Monoclinic Rb4PdPtSe4 from first principles

Rb4PdPtSe4 was derived from Rb2PdSe2 (Immm) by replacing 50% of the Pd by Pt in an ordered pattern.

How was it computed?
r2SCAN: meta-GGA DFT (our DFT code), gave the structure
HSE06: hybrid DFT (our DFT code), at the r2SCAN geometry
PBEsol: plane-wave DFT (our DFT code), relaxed for itself
DSH+SOC: dielectric-dependent hybrid DFT (our DFT code), at the r2SCAN geometry

Computing times, on virtual CPUs of a shared AMD EPYC server
Method | k-points | One run
r2SCAN (our DFT code) | 4×4×3 | 62 s on 1 CPU
PBEsol (our DFT code) | 4×4×3 | 40 s on 1 CPU
rSCAN (GPAW) | 4×4×3 | not given
HSE06 (our DFT code) | 2×2×2 | 45 s on 1 CPU
DSH+SOC (our DFT code) | 2×2×2 | 5.8 min on 2 CPUs
One run is the wall time to compute the 10-atom cell from scratch, at fixed geometry with those k-points, plus any analysis of its bands, orbitals and charges, which differs between methods. One run of DSH+SOC (our DFT code) leaves out the run for its permittivity.

DSH is the doubly screened hybrid on PBE, with full exact exchange at short range, a share 1/ε∞ at long range, and a range that follows from the valence electrons' density. By the cell's electronic permittivity in r2SCAN, 1/ε∞ is 18.1%.

Where are the atoms?
Monoclinic, C2/m (No. 12), with a = 10.847 Å, b = 7.656 Å, c = 7.599 Å, β = 110.5°
Se 8j (0.0006, 0.213, 3/4)
Rb 4i (0.6958, 0, 0.099), 4i (0.3040, 0, 0.403)
Pt 2c (0, 0, 1/2)
Pd 2a (0, 0, 0)

What does the calculation predict?
Property | Method and value
Band gap (eV) | r2SCAN gives 0.93, HSE06 gives 1.70, PBEsol gives 0.67, DSH+SOC gives 2.44
Formation energy (eV/atom) | r2SCAN gives −1.057, PBEsol gives −0.887
Volume per atom (Å³) | r2SCAN gives 29.56, PBEsol gives 28.62
Mean static permittivity | r2SCAN gives 8.8
Bulk modulus (GPa) | PBEsol gives 30
Harmonic-mean electron mass (m_e) | r2SCAN gives 0.669, PBEsol gives 0.635
Mean electronic permittivity | r2SCAN gives 5.52
Shear modulus (GPa) | PBEsol gives 15
Debye temperature from elasticity (K) | PBEsol gives 177

In r2SCAN the gap is indirect; the valence edge is mainly Se p and Pt d; the conduction edge is mainly Se p and Pd d. HLE16 in the program VASP disagrees on the harmonic-mean electron mass, giving 0.866 m_e.

What is known of its stability?
At 0 K, r2SCAN finds no imaginary vibration at the zone centre.